Computed properties of AsGaN2 (P3m1)

This crystal was built from InGaN2 (P3m1; itself made from GaN by substitution) by replacing In by As.

How was it computed?
We optimised the atoms and lattice with plane-wave PBEsol in VASP, keeping the symmetry. For comparison we relaxed it with the machine-learned potential MACE-MPA-0.

Computing times, on virtual CPUs of a shared server
Method | k-points | One run
PBEsol (VASP) | 13×13×7 | 76 s on 1 CPU
MACE-MPA-0 | n/a | under 1 s on 1 CPU
One run is the wall time to compute the 4-atom cell from scratch, at fixed geometry with those k-points, plus any analysis of its bands, orbitals and charges, which differs between methods.

The cell's proportions changed by 32% as it relaxed.

Where are the atoms?
The crystal is trigonal (P3m1). Its primitive cell in JSON:
{"lattice_angstrom": [[3.1339, 0.0, 0.0], [-1.567, 2.7141, 0.0], [0.0, 0.0, 6.7814]], "species": ["N", "N", "Ga", "As"], "fractional": [[0.0, 0.0, 0.8296], [0.6667, 0.3333, 0.4551], [0.0, 0.0, 0.4974], [0.6667, 0.3333, 0.9679]]}

Ga has 4 N at 1.83 to 2.25 Å; As has 3 N at 2.04 Å.

What does the calculation predict?
Property | Method and value
Band gap (eV) | PBEsol gives 0.02
Formation energy (eV/atom) | PBEsol gives 0.170, MACE-MPA-0 gives 0.152
Volume per atom (Å³) | PBEsol gives 14.42, MACE-MPA-0 gives 15.63
Highest TO phonon at Γ (cm⁻¹) | PBEsol gives 737, MACE-MPA-0 gives 564

What is known of its stability?
At 0 K, PBEsol finds no imaginary vibration at the zone centre, though MACE-MPA-0 finds it unstable against strain. In PBEsol it is unstable against its elements.